Relaxed structures from a DFT study of interstitial H in AlAs (F-43m)

They can include metastable forms and reference structures, such as a clean host or a free molecule. Learned potentials proposed many of the starting structures, and made any amorphous part.

A periodic cell (Al27As27H, charge +1), relaxed in r2SCAN:
55
Lattice="-8.5181 0 8.5181 0 8.5181 8.5181 -8.5181 8.5181 0" pbc="T T T"
Al -5.667 5.667 0.004
Al -5.668 2.841 2.841
Al -8.499 5.67 2.84
Al -5.546 8.416 2.894
Al -0.243 3.099 3.082
As -4.231 4.253 4.253
As -7.069 7.085 4.257
As -9.936 9.904 4.274
Al -5.666 0.006 5.667
Al -8.5 2.838 5.668
Al -11.34 5.675 5.668
Al -5.647 5.665 5.679
Al -8.466 8.507 5.686
Al -2.827 8.511 5.686
Al -5.665 11.34 5.695
Al -11.332 11.362 5.683
Al -8.518 14.241 5.727
As -7.073 4.247 7.091
As -9.904 7.089 7.077
As -4.245 7.096 7.1
As -12.716 9.912 7.065
As -7.083 9.94 7.106
As -9.921 12.783 7.111
Al -14.073 11.389 8.431
Al -8.47 5.689 8.499
Al -11.3 8.509 8.507
Al -5.664 8.51 8.515
Al -0.069 8.491 8.493
Al -2.862 11.345 8.505
Al -8.499 11.359 8.524
Al -11.348 14.196 8.522
As -15.354 9.739 9.766
As -9.945 4.284 9.886
As -12.717 7.069 9.908
As -7.086 7.105 9.936
As -9.914 9.939 9.936
As -4.26 9.942 9.935
As -7.083 12.78 9.94
As -12.758 12.78 9.952
As -9.937 15.614 9.958
H -15.912 10.783 10.776
Al -5.667 5.694 11.345
Al -2.856 8.515 11.344
Al -11.336 5.681 11.366
Al -8.501 8.521 11.359
Al -11.328 11.352 11.353
As -9.92 7.108 12.78
As -12.749 9.949 12.784
As -7.084 9.942 12.775
As -15.586 12.831 12.832
As -9.921 12.778 12.774
As -12.769 15.615 12.778
As -9.936 9.959 15.61
As -12.77 12.788 15.605
As -15.588 15.648 15.645

A periodic cell (Al27As27H, charge -1), relaxed in r2SCAN:
55
Lattice="-8.5181 0 8.5181 0 8.5181 8.5181 -8.5181 8.5181 0" pbc="T T T"
Al -2.865 2.88 0.017
Al -5.708 5.702 0.031
Al -2.831 0.093 2.834
Al -8.518 5.702 2.842
Al -5.695 2.852 2.853
Al -0.017 2.88 2.865
Al -2.852 5.696 2.853
Al -5.689 8.545 2.86
As -4.273 4.277 4.275
As -7.114 7.125 4.275
As -9.925 9.968 4.288
Al -5.714 0.092 5.718
Al -8.532 2.878 5.685
Al -2.851 2.852 5.698
Al -5.694 5.696 5.697
Al -0.028 5.699 5.709
Al -8.589 8.468 5.733
Al -2.859 8.544 5.689
Al -5.719 11.348 5.721
As -10.057 6.973 7.007
As -7.119 4.291 7.121
As -4.272 7.124 7.116
As -7.128 9.879 7.134
As -12.777 9.966 7.142
As -9.941 12.784 7.124
Al -8.534 0.042 8.534
Al -5.683 2.878 8.532
Al -2.839 5.699 8.519
Al -8.528 5.76 8.538
Al -11.333 8.465 8.477
Al -8.531 11.322 8.535
Al -5.73 8.462 8.596
As -9.946 4.292 9.946
As -9.931 9.876 9.938
As -4.287 9.967 9.927
As -12.73 12.769 9.912
As -7.122 12.786 9.945
As -12.793 7.125 9.953
As -15.627 9.981 9.959
As -9.952 15.655 9.952
As -6.994 6.963 10.071
Al -8.469 8.46 11.336
Al -11.342 11.343 11.344
Al -13.912 14.002 11.67
As -9.914 12.773 12.734
As -9.951 7.123 12.794
As -12.791 9.967 12.792
As -7.14 9.966 12.78
H -12.792 13.075 12.791
As -12.788 15.849 12.797
As -15.671 12.77 12.852
Al -11.65 14.021 13.934
As -9.959 9.981 15.626
As -15.634 15.656 15.634
As -12.851 12.776 15.672

A periodic cell (Al27As27H, atomic moments summing to 0.4 μB), relaxed in r2SCAN:
55
Lattice="-8.5181 0 8.5181 0 8.5181 8.5181 -8.5181 8.5181 0" pbc="T T T"
Al -8.484 5.694 2.837
Al -11.333 8.536 2.845
Al -5.648 2.851 2.852
Al -0.236 3.055 3.1
As -4.234 4.274 4.274
As -7.075 7.129 4.257
As -9.987 9.939 4.346
Al -8.484 2.846 5.679
Al -11.32 5.681 5.676
Al -5.658 5.698 5.676
Al -14.167 8.516 5.683
Al -8.488 8.537 5.693
Al -11.367 11.361 5.723
As -7.074 4.281 7.097
As -9.905 7.106 7.1
As -4.229 7.113 7.1
As -12.756 9.932 7.107
As -7.069 9.952 7.108
As -9.917 12.79 7.105
Al -11.323 2.831 8.519
Al -5.603 2.876 8.468
Al -14.159 5.663 8.515
Al -8.482 5.695 8.526
Al -11.332 8.518 8.523
Al -5.645 8.529 8.523
Al -8.497 11.368 8.524
Al -11.322 14.216 8.527
As -15.332 9.706 9.67
As -9.943 4.304 9.919
As -12.725 7.068 9.931
As -7.068 7.116 9.942
As -9.913 9.944 9.939
As -4.229 9.953 9.944
As -12.747 12.798 9.94
As -7.069 12.783 9.943
As -9.902 15.647 9.943
H -16.402 10.49 10.702
Al -11.335 5.681 11.363
Al -14.106 8.465 11.357
Al -8.493 8.527 11.365
Al -11.331 11.365 11.353
Al -14.17 14.211 11.354
As -9.908 7.1 12.779
As -12.748 9.939 12.769
As -7.067 9.944 12.783
As -15.568 12.81 12.807
As -9.902 12.786 12.77
As -12.744 15.621 12.775
Al -11.324 8.522 14.192
Al -14.166 11.348 14.197
Al -17.008 14.192 14.199
As -9.9 9.939 15.614
As -12.737 12.769 15.608
As -15.573 15.578 15.587
Al -17.003 16.972 16.96

A periodic cell (Al27As27H, charge +1), relaxed in r2SCAN:
55
Lattice="-8.5181 0 8.5181 0 8.5181 8.5181 -8.5181 8.5181 0" pbc="T T T"
As -4.244 4.229 4.211
As -7.076 7.069 4.21
As -9.925 9.904 4.214
Al -11.072 5.94 5.36
Al -2.822 2.813 5.627
Al -5.657 5.647 5.628
Al -8.494 8.488 5.622
Al -5.757 11.22 5.581
As -12.76 9.922 7.048
As -9.925 12.749 7.048
As -7.071 4.232 7.051
As -9.893 7.096 7.097
As -4.245 7.065 7.05
As -7.115 9.874 7.079
Al -8.482 5.618 8.482
Al -2.823 5.647 8.464
Al -11.36 8.515 8.479
Al -5.669 8.457 8.472
Al -14.183 11.322 8.473
Al -8.524 11.327 8.472
Al -5.716 14.217 8.517
Al -2.759 11.229 8.552
As -9.918 4.226 9.901
As -12.749 7.071 9.889
As -7.093 7.063 9.902
As -15.598 9.903 9.887
As -9.928 9.914 9.902
As -4.271 9.885 9.907
As -7.084 12.733 9.887
As -12.763 12.751 9.88
As -9.92 15.588 9.88
Al -11.345 5.641 11.316
Al -5.672 5.621 11.294
Al -14.18 8.483 11.303
Al -8.512 8.484 11.317
Al -2.812 8.498 11.291
Al -17.017 11.31 11.31
Al -11.363 11.331 11.299
Al -5.666 11.328 11.325
Al -8.473 14.177 11.28
As -9.925 7.065 12.729
As -12.755 9.9 12.725
As -7.095 9.914 12.73
As -15.608 12.743 12.73
As -9.882 12.736 12.692
As -12.804 15.625 12.693
Al -8.513 5.641 14.147
Al -11.346 8.473 14.15
Al -5.672 8.518 14.162
Al -8.487 11.332 14.168
H -12.084 13.265 14.78
As -15.602 15.589 15.549
As -9.913 9.897 15.556
As -12.966 12.485 15.772
Al -17.011 17.001 16.985

A periodic cell (Al27As27H, charge +1), relaxed in r2SCAN:
55
Lattice="-8.5181 0 8.5181 0 8.5181 8.5181 -8.5181 8.5181 0" pbc="T T T"
Al -2.805 5.652 2.853
Al -5.679 8.508 2.867
Al -8.5 11.327 2.855
As -4.239 4.234 4.249
As -7.066 7.062 4.256
As -9.928 9.912 4.268
Al -8.424 8.543 5.63
Al -5.636 5.652 5.68
Al -2.834 8.498 5.695
Al -5.683 11.337 5.7
Al -11.324 11.354 5.673
Al -8.516 14.174 5.684
As -9.688 6.857 6.946
As -7.037 4.195 7.077
As -4.248 7.081 7.109
As -12.784 9.935 7.056
As -7.091 9.925 7.135
As -9.937 12.77 7.107
H -10.283 7.787 8.04
Al -5.66 8.491 8.53
Al -14.177 11.329 8.538
Al -2.829 11.324 8.531
Al -8.518 11.362 8.52
Al -11.352 14.181 8.531
Al -5.708 14.177 8.521
Al -8.519 17.017 8.533
Al -8.384 5.536 8.579
Al -11.608 8.757 8.777
As -9.922 4.225 9.948
As -15.605 9.916 9.945
As -9.936 15.602 9.949
As -12.8 7.054 9.974
As -7.079 7.08 9.955
As -4.252 9.919 9.951
As -9.913 9.971 10.002
As -12.768 12.763 9.951
As -7.103 12.763 9.956
Al -8.512 8.476 11.381
Al -5.672 11.337 11.357
Al -11.367 11.375 11.416
Al -14.191 14.166 11.377
Al -8.519 14.187 11.362
Al -11.35 17.014 11.363
As -9.936 7.082 12.791
As -12.774 9.925 12.804
As -7.095 9.923 12.774
As -15.612 12.756 12.793
As -9.918 12.78 12.815
As -12.779 15.608 12.787
Al -8.513 11.317 14.21
Al -11.434 14.132 14.186
Al -14.225 16.996 14.195
As -9.933 9.918 15.628
As -15.63 15.601 15.626
As -12.79 12.752 15.655

A periodic cell (Al27As27H, charge -1), relaxed in r2SCAN:
55
Lattice="-8.5181 0 8.5181 0 8.5181 8.5181 -8.5181 8.5181 0" pbc="T T T"
As -4.244 4.271 4.23
As -9.915 9.932 4.239
As -7.08 7.05 4.26
Al -2.812 2.846 5.628
Al -8.467 2.884 5.695
Al -5.694 5.613 5.718
Al -8.504 8.478 5.658
As -12.704 9.91 6.998
As -9.903 7.056 7.086
As -4.249 7.107 7.063
As -7.091 9.938 7.068
As -9.925 12.794 7.067
As -6.951 4.12 7.211
Al -8.443 5.615 8.467
Al -2.811 5.723 8.485
Al -11.355 8.533 8.498
Al -5.666 8.517 8.492
Al -8.496 11.366 8.482
Al -13.859 11.071 8.814
As -9.931 4.27 9.914
As -12.775 7.103 9.907
As -7.097 7.11 9.911
As -9.894 9.938 9.878
As -4.243 9.936 9.915
H -12.817 10.15 9.871
As -7.085 12.784 9.91
As -12.742 12.923 9.936
As -9.908 15.619 9.923
As -15.673 9.907 9.97
Al -11.484 11.258 11.194
Al -8.526 2.846 11.343
Al -11.357 5.693 11.321
Al -5.675 5.725 11.348
Al -14.186 8.527 11.33
Al -8.505 8.541 11.322
Al -2.821 8.514 11.336
Al -5.662 11.358 11.333
Al -8.529 14.16 11.368
As -9.937 7.126 12.74
As -9.968 12.691 12.713
As -12.8 9.935 12.782
As -7.086 9.949 12.753
As -15.612 12.797 12.752
As -12.752 15.619 12.768
Al -8.514 5.704 14.165
Al -11.357 8.538 14.174
Al -5.657 8.529 14.159
Al -14.197 11.365 14.18
Al -11.31 14.164 14.151
As -9.925 9.947 15.591
As -12.77 12.785 15.591
As -15.603 15.638 15.59
Al -8.516 8.527 17.019
Al -11.346 11.359 17.012
Al -14.185 14.204 17.011

A periodic cell (Al27As27H, charge -1), relaxed in r2SCAN:
55
Lattice="-8.5181 0 8.5181 0 8.5181 8.5181 -8.5181 8.5181 0" pbc="T T T"
Al -2.8 2.829 0.042
Al -5.65 5.648 0.06
Al -8.495 8.5 0.07
Al -5.646 2.828 2.873
Al -8.486 5.647 2.874
Al -2.806 5.671 2.883
Al -11.288 8.501 2.864
Al -5.649 8.496 2.875
Al -8.475 11.338 2.885
As -4.225 4.243 4.29
As -7.069 7.075 4.293
As -9.899 9.928 4.296
Al -8.487 2.829 5.715
Al -11.298 5.649 5.712
Al -5.649 5.653 5.715
Al -8.487 8.495 5.714
Al -2.808 8.499 5.72
Al -11.379 11.287 5.742
Al -5.641 11.326 5.721
As -12.889 9.803 6.992
As -7.072 4.242 7.139
As -9.907 7.082 7.138
As -4.225 7.079 7.136
As -7.066 9.919 7.139
As -9.921 12.759 7.09
Al -11.395 8.534 8.486
Al -14.135 11.291 8.504
Al -8.525 11.34 8.537
Al -8.478 5.672 8.556
Al -5.64 8.5 8.551
Al -11.335 14.137 8.552
As -9.94 9.906 9.944
As -9.896 4.252 9.983
As -12.744 7.082 9.972
As -7.066 7.1 9.953
As -15.583 9.928 9.978
As -4.216 9.922 9.978
As -7.075 12.74 9.968
As -12.798 12.768 9.97
As -9.908 15.582 9.969
Al -8.479 8.492 11.4
Al -11.347 11.344 11.357
Al -14.225 14.253 11.473
As -9.922 7.095 12.816
As -12.742 9.919 12.815
As -7.108 9.981 12.77
As -15.577 12.723 12.826
As -9.91 12.741 12.805
As -12.636 15.569 12.77
H -6.901 7.091 12.951
Al -5.952 8.168 13.926
Al -16.941 14.234 14.186
As -9.9 9.922 15.661
As -12.742 12.767 15.653
As -15.63 15.564 15.755

A periodic cell (Al64As64H, charge +1), relaxed in r2SCAN:
129
Lattice="-11.3574 0 11.3574 0 11.3574 11.3574 -11.3574 11.3574 0" pbc="T T T"
Al -5.682 5.678 0.003
Al -5.688 2.844 2.846
Al -8.514 5.676 2.844
Al -2.863 5.707 2.851
Al -5.649 8.498 2.852
Al -8.404 11.259 2.89
Al -0.279 3.108 3.104
As -4.258 4.262 4.262
As -7.09 7.097 4.258
As -9.931 9.93 4.262
As -12.81 12.741 4.295
Al -5.68 0.003 5.679
Al -8.514 2.842 5.677
Al -2.86 2.849 5.707
Al -11.352 5.676 5.677
Al -5.677 5.681 5.686
Al -0.013 5.722 5.724
Al -8.505 8.507 5.687
Al -2.838 8.525 5.691
Al -11.329 11.349 5.703
Al -5.669 11.352 5.691
Al -8.514 14.18 5.706
As -7.092 4.257 7.099
As -9.931 7.094 7.096
As -4.256 7.101 7.103
As -12.768 9.932 7.093
As -7.095 9.937 7.102
As -15.607 12.769 7.098
As -9.936 12.778 7.117
As -12.778 15.622 7.11
Al -8.507 5.682 8.512
Al -17.03 8.516 8.515
Al -11.347 8.513 8.515
Al -5.676 8.515 8.521
Al -0.003 8.528 8.53
Al -8.511 11.35 8.528
Al -14.181 11.355 8.516
Al -2.85 11.354 8.515
Al -17.005 14.205 8.499
Al -11.358 14.202 8.532
Al -5.683 14.195 8.518
Al -14.196 17.046 8.53
Al -8.518 17.035 8.524
As -9.933 4.256 9.933
As -12.769 7.093 9.932
As -7.096 7.097 9.94
As -15.596 9.928 9.927
As -9.939 9.937 9.938
As -4.26 9.939 9.941
As -18.402 12.755 9.895
As -12.774 12.777 9.94
As -7.1 12.781 9.939
As -15.611 15.621 9.943
As -9.935 15.62 9.942
As -12.772 18.465 9.947
Al -8.406 2.879 11.262
Al -11.33 5.7 11.349
Al -0.081 11.313 11.313
Al -2.877 14.185 11.349
Al -5.671 5.685 11.358
Al -14.181 8.515 11.355
Al -8.512 8.524 11.353
Al -2.85 8.512 11.359
Al -16.998 11.348 11.35
Al -11.353 11.358 11.36
Al -5.689 11.351 11.353
Al -14.189 14.199 11.358
Al -8.519 14.196 11.362
Al -11.356 17.035 11.361
Al -8.513 19.858 11.361
As -21.051 12.57 12.579
As -12.816 4.297 12.738
As -15.611 7.1 12.767
As -9.938 7.114 12.779
As -18.404 9.896 12.758
As -12.774 9.939 12.777
As -7.101 9.939 12.78
As -15.605 12.776 12.777
As -9.936 12.778 12.779
As -4.278 12.779 12.777
As -18.447 15.62 12.79
As -12.773 15.617 12.778
As -7.098 15.619 12.778
As -15.616 18.456 12.784
As -9.934 18.453 12.78
As -12.791 21.288 12.798
H -21.64 13.594 13.58
Al -8.516 5.702 14.183
Al -11.358 8.529 14.203
Al -5.682 8.516 14.196
Al -14.189 11.356 14.2
Al -8.519 11.359 14.198
Al -2.875 11.352 14.186
Al -17.016 14.194 14.196
Al -11.354 14.196 14.198
Al -14.192 17.033 14.196
Al -11.351 19.861 14.2
As -12.778 7.108 15.622
As -15.61 9.941 15.622
As -9.936 9.941 15.62
As -18.442 12.787 15.625
As -12.773 12.778 15.617
As -7.098 12.778 15.619
As -15.611 15.618 15.619
As -9.935 15.617 15.617
As -18.457 18.455 15.62
As -12.775 18.454 15.617
As -15.622 21.292 15.621
As -21.273 15.665 15.669
Al -8.518 8.522 17.036
Al -11.357 11.359 17.036
Al -14.192 14.193 17.035
Al -17.032 17.035 17.034
Al -14.193 19.872 17.033
As -12.773 9.946 18.465
As -15.616 12.782 18.458
As -9.935 12.78 18.453
As -18.455 15.622 18.455
As -12.776 15.618 18.453
As -21.288 18.477 18.478
As -15.613 18.456 18.452
As -18.451 21.292 18.453
Al -8.513 11.359 19.858
Al -11.352 14.199 19.862
Al -14.194 17.035 19.87
As -12.791 12.797 21.287
As -15.623 15.624 21.29
As -18.451 18.455 21.291
As -21.281 21.305 21.306

A periodic cell (Al64As64H, charge -1), relaxed in r2SCAN:
129
Lattice="-11.3574 0 11.3574 0 11.3574 11.3574 -11.3574 11.3574 0" pbc="T T T"
Al -5.686 5.681 0.004
Al -8.531 8.521 0.015
Al -2.842 0.006 2.841
Al -5.682 8.514 2.836
As -4.253 4.262 4.253
As -7.101 7.094 4.26
As -9.942 9.936 4.254
As -12.775 12.784 4.26
Al -5.651 0.077 5.652
Al -5.677 5.672 5.678
Al -0.005 5.681 5.685
Al -14.181 8.52 5.666
Al -8.52 8.517 5.677
Al -2.836 8.513 5.682
Al -11.36 11.356 5.681
Al -14.188 14.206 5.686
As -7.098 4.256 7.099
As -9.937 7.094 7.095
As -4.26 7.094 7.102
As -12.777 9.94 7.099
As -7.098 9.937 7.098
As -15.588 12.795 7.108
As -9.937 12.774 7.096
As -12.772 15.613 7.105
Al -8.544 0.076 8.545
Al -14.192 5.681 8.511
Al -8.519 5.672 8.519
Al -11.36 8.514 8.515
Al -5.676 8.517 8.52
Al -0.015 8.52 8.53
Al -14.254 11.291 8.545
Al -8.521 11.353 8.521
Al -17.033 14.193 8.521
Al -11.376 14.167 8.528
Al -14.194 17.031 8.523
Al -8.534 17.026 8.534
As -15.729 9.81 9.824
As -9.944 4.261 9.944
As -12.782 7.101 9.936
As -7.095 7.094 9.937
As -9.94 9.934 9.94
As -4.254 9.936 9.942
As -12.8 12.736 9.932
As -7.096 12.774 9.937
As -15.61 15.611 9.943
As -18.446 12.794 9.966
As -9.95 15.571 9.951
As -12.779 18.449 9.951
Al -14.241 8.544 11.312
Al -17.008 11.291 11.299
Al -11.355 0.006 11.355
Al -14.2 2.846 11.354
Al -11.36 5.692 11.36
Al -8.514 8.513 11.361
Al -11.369 11.343 11.372
Al -5.682 11.355 11.36
Al -19.868 14.206 11.366
Al -14.197 14.167 11.356
Al -8.528 14.167 11.376
Al -17.031 17.031 11.36
Al -11.358 17.01 11.359
Al -14.191 19.87 11.363
As -12.777 4.263 12.777
As -15.617 7.101 12.772
As -9.936 7.101 12.782
As -18.455 9.941 12.776
As -12.775 9.904 12.778
As -7.098 9.94 12.778
As -15.622 12.736 12.753
As -9.929 12.735 12.802
As -21.294 12.784 12.779
As -4.261 12.784 12.774
As -18.448 15.613 12.782
As -12.776 15.589 12.777
As -7.105 15.614 12.772
As -15.602 18.449 12.775
As -9.951 18.45 12.779
As -12.777 21.306 12.777
Al -11.354 2.846 14.2
Al -14.194 5.693 14.194
Al -8.511 5.68 14.192
Al -11.309 8.544 14.245
Al -5.665 8.52 14.182
Al -14.182 11.342 14.184
Al -19.873 11.356 14.194
Al -17.025 14.167 14.178
Al -11.355 14.166 14.199
Al -5.686 14.206 14.189
Al -14.194 17.01 14.196
Al -8.523 17.031 14.194
Al -11.363 19.871 14.191
Al -8.545 11.288 14.258
As -12.773 7.101 15.617
As -15.613 9.934 15.614
As -12.751 12.735 15.624
As -18.458 12.774 15.617
As -7.108 12.794 15.589
As -21.291 15.622 15.621
As -15.602 15.571 15.603
As -9.943 15.611 15.611
As -18.408 18.427 15.566
As -12.775 18.45 15.603
As -15.617 21.304 15.618
As -9.819 9.806 15.735
Al -11.296 11.288 17.008
Al -17.033 11.353 17.033
Al -19.869 14.2 17.042
Al -14.177 14.166 17.026
Al -8.52 14.193 17.034
Al -17.019 17.025 17.019
Al -11.36 17.031 17.031
Al -19.583 19.671 17.328
As -9.965 12.794 18.446
As -12.782 15.614 18.449
As -15.568 18.43 18.409
As -12.776 9.94 18.455
As -15.617 12.774 18.458
As -18.456 15.62 18.455
As -21.345 18.428 18.503
H -18.455 18.738 18.456
As -18.453 21.514 18.458
Al -17.316 19.681 19.596
Al -14.194 11.355 19.872
Al -17.043 14.201 19.868
Al -11.365 14.206 19.868
As -12.78 12.784 21.293
As -15.621 15.623 21.29
As -18.503 18.43 21.344
As -21.294 21.304 21.294

A periodic cell (Al64As64H, atomic moments summing to 0.4 μB), relaxed in r2SCAN:
129
Lattice="-11.3574 0 11.3574 0 11.3574 11.3574 -11.3574 11.3574 0" pbc="T T T"
Al -2.853 0.01 2.844
Al -8.519 5.678 2.842
Al -11.357 8.52 2.838
Al -5.661 8.489 2.842
Al -5.684 2.843 2.85
Al -2.872 5.706 2.851
Al -0.259 3.041 3.092
As -4.277 4.272 4.274
As -7.108 7.105 4.264
As -9.947 9.955 4.254
As -12.877 12.769 4.359
Al -8.518 2.838 5.685
Al -2.899 2.852 5.738
Al -11.357 5.68 5.678
Al -5.697 5.686 5.689
Al -0.012 5.702 5.708
Al -14.196 8.516 5.678
Al -8.528 8.528 5.678
Al -2.847 8.525 5.685
Al -17.036 11.354 5.681
Al -11.361 11.367 5.694
Al -5.681 11.359 5.678
Al -8.528 14.185 5.682
As -7.105 4.261 7.108
As -9.94 7.104 7.097
As -4.263 7.1 7.103
As -12.777 9.935 7.1
As -7.1 9.941 7.098
As -15.639 12.772 7.121
As -9.942 12.78 7.111
As -12.792 15.629 7.115
Al -8.524 5.684 8.519
Al -2.85 5.685 8.537
Al -11.362 8.515 8.521
Al -5.68 8.521 8.52
Al -14.199 11.355 8.518
Al -8.517 11.356 8.522
Al -2.838 11.358 8.52
Al -17.031 14.194 8.512
Al -11.368 14.201 8.524
Al -5.676 14.192 8.515
Al -8.517 17.024 8.513
Al -11.36 19.845 8.497
As -9.944 4.263 9.94
As -12.775 7.091 9.94
As -7.099 7.101 9.938
As -15.609 9.928 9.934
As -9.941 9.938 9.938
As -4.258 9.941 9.939
As -18.418 12.761 9.899
As -12.783 12.776 9.94
As -7.098 12.779 9.938
As -15.626 15.618 9.943
As -9.94 15.616 9.94
As -12.781 18.461 9.945
Al -8.444 2.856 11.281
Al -8.51 19.852 11.349
Al -11.353 5.684 11.37
Al -5.679 5.684 11.362
Al -14.196 8.51 11.359
Al -8.516 8.522 11.356
Al -2.838 8.527 11.366
Al -17.028 11.346 11.352
Al -11.361 11.355 11.359
Al -5.682 11.356 11.357
Al -14.203 14.196 11.358
Al -8.519 14.195 11.359
Al -2.844 14.186 11.367
Al -11.36 17.035 11.358
Al -5.675 17.024 11.356
As -20.99 12.486 12.468
As -12.834 4.312 12.775
As -15.622 7.096 12.771
As -9.94 7.11 12.779
As -18.406 9.879 12.763
As -12.781 9.936 12.778
As -7.098 9.937 12.78
As -15.62 12.774 12.777
As -9.94 12.776 12.779
As -4.271 12.78 12.782
As -18.459 15.62 12.781
As -12.78 15.614 12.778
As -7.1 15.616 12.78
As -15.615 18.461 12.778
As -9.939 18.454 12.778
As -12.772 21.313 12.785
H -22.085 13.332 13.54
Al -8.532 5.682 14.191
Al -11.365 8.519 14.204
Al -19.793 11.277 14.192
Al -14.201 11.353 14.198
Al -8.518 11.355 14.2
Al -17.036 14.196 14.194
Al -11.36 14.194 14.199
Al -14.197 17.037 14.196
Al -17.038 19.871 14.2
As -12.788 7.106 15.627
As -15.624 9.936 15.616
As -9.938 9.935 15.619
As -18.46 12.778 15.61
As -12.779 12.773 15.618
As -7.1 12.776 15.621
As -15.616 15.616 15.614
As -9.938 15.615 15.619
As -18.459 18.447 15.612
As -12.775 18.458 15.614
As -15.618 21.292 15.616
As -21.295 15.663 15.667
Al -11.359 11.352 17.039
Al -14.197 14.196 17.035
Al -17.036 17.031 17.035
Al -19.877 19.866 17.034
As -18.456 15.606 18.449
As -18.452 21.284 18.447
As -12.778 9.935 18.461
As -15.615 12.774 18.454
As -9.937 12.773 18.457
As -12.776 15.617 18.453
As -21.291 18.45 18.457
As -15.615 18.452 18.453
Al -11.355 14.195 19.873
Al -14.196 17.032 19.875
Al -17.035 19.868 19.874
Al -19.87 22.703 19.866
As -21.28 21.233 21.241
As -12.771 12.778 21.298
As -15.61 15.607 21.294
As -18.449 18.436 21.287
Al -11.352 11.273 22.627

A periodic cell (Al64As64H, charge +1), relaxed in r2SCAN:
129
Lattice="-11.3574 0 11.3574 0 11.3574 11.3574 -11.3574 11.3574 0" pbc="T T T"
Al -11.354 11.356 0.002
Al -2.836 0.002 2.839
Al -5.665 2.844 2.834
Al 0.001 2.838 2.839
Al -8.485 5.708 2.829
Al -2.838 5.674 2.836
Al -11.351 8.529 2.834
Al -5.697 8.495 2.829
Al -8.52 11.356 2.836
As -4.256 4.261 4.259
As -7.095 7.099 4.27
As -9.935 9.94 4.259
As -12.775 12.778 4.258
Al -8.488 2.817 5.687
Al -11.373 5.71 5.684
Al -5.677 5.669 5.68
Al -14.2 8.527 5.684
Al -8.522 8.52 5.678
Al -2.844 8.488 5.684
Al -17.025 11.351 5.685
Al -11.357 11.36 5.676
Al -5.702 11.353 5.681
Al -14.193 14.195 5.676
Al -8.519 14.198 5.677
Al -11.354 17.032 5.678
As -7.099 4.259 7.104
As -9.936 7.102 7.102
As -4.267 7.087 7.107
As -12.773 9.94 7.097
As -7.107 9.933 7.105
As -15.615 12.782 7.098
As -9.935 12.778 7.096
As -12.777 15.618 7.096
Al -11.356 2.836 8.532
Al -14.196 5.686 8.522
Al -8.519 5.678 8.523
Al -17.033 8.515 8.517
Al -11.36 8.52 8.52
Al -5.682 8.515 8.522
Al -19.864 11.348 8.525
Al -14.201 11.351 8.509
Al -8.522 11.359 8.517
Al -2.84 11.355 8.538
Al -17.036 14.19 8.521
Al -11.351 14.201 8.506
Al -5.682 14.202 8.52
Al -14.197 17.027 8.517
Al -11.346 19.86 8.529
As -9.935 4.259 9.94
As -12.773 7.098 9.938
As -7.102 7.099 9.941
As -15.614 9.937 9.936
As -9.938 9.94 9.941
As -4.264 9.934 9.943
As -18.456 12.775 9.939
As -12.776 12.779 9.919
As -7.087 12.773 9.926
As -15.62 15.616 9.941
As -9.932 15.622 9.928
As -12.786 18.462 9.928
Al -17.026 5.681 11.348
Al -14.198 8.51 11.349
Al -17.041 11.348 11.35
Al -11.375 11.358 11.333
Al -14.202 14.174 11.332
Al -8.479 14.209 11.319
Al -11.345 17.07 11.321
Al -14.195 2.841 11.358
Al -11.358 5.675 11.359
Al -5.683 5.678 11.359
Al -19.868 8.52 11.351
Al -8.52 8.517 11.36
Al -2.838 8.521 11.359
Al -5.676 11.36 11.36
Al -19.876 14.192 11.359
As -9.891 12.755 12.733
As -12.809 15.662 12.73
As -12.776 4.258 12.777
As -15.614 7.097 12.775
As -9.936 7.095 12.776
As -18.456 9.937 12.777
As -12.768 9.931 12.772
As -7.098 9.939 12.776
As -21.295 12.777 12.777
As -15.623 12.779 12.774
As -4.255 12.778 12.775
As -18.458 15.617 12.775
As -7.089 15.621 12.773
As -15.619 18.46 12.773
As -9.933 18.461 12.773
As -12.776 21.298 12.774
Al -11.072 14.493 13.914
Al -14.295 11.252 14.149
Al -11.358 8.501 14.197
Al -5.677 8.521 14.199
Al -8.489 11.357 14.213
Al -17.05 14.194 14.195
Al -19.876 17.033 14.198
Al -14.2 17.069 14.211
H -12.113 13.31 14.848
As -12.777 7.093 15.616
As -15.658 9.893 15.639
As -9.926 9.929 15.604
As -18.46 12.777 15.615
As -7.078 12.779 15.617
As -21.295 15.616 15.615
As -15.621 15.625 15.6
As -18.454 18.456 15.611
As -12.775 18.476 15.615
As -15.614 21.298 15.614
As -9.893 15.658 15.654
As -12.999 12.53 15.835
Al -17.038 17.044 17.035
Al -19.863 19.867 17.038
Al -11.297 11.263 17.121
Al -14.266 14.256 17.102
As -18.45 15.616 18.449
As -12.796 9.905 18.485
As -15.632 12.762 18.47
As -9.93 12.781 18.464
As -12.763 15.623 18.46
As -21.292 18.456 18.451
As -15.613 18.455 18.454
As -18.452 21.294 18.455
Al -19.865 17.039 19.865
As -12.775 12.777 21.299
As -15.611 15.615 21.289
As -18.452 18.455 21.292
As -21.295 21.295 21.294
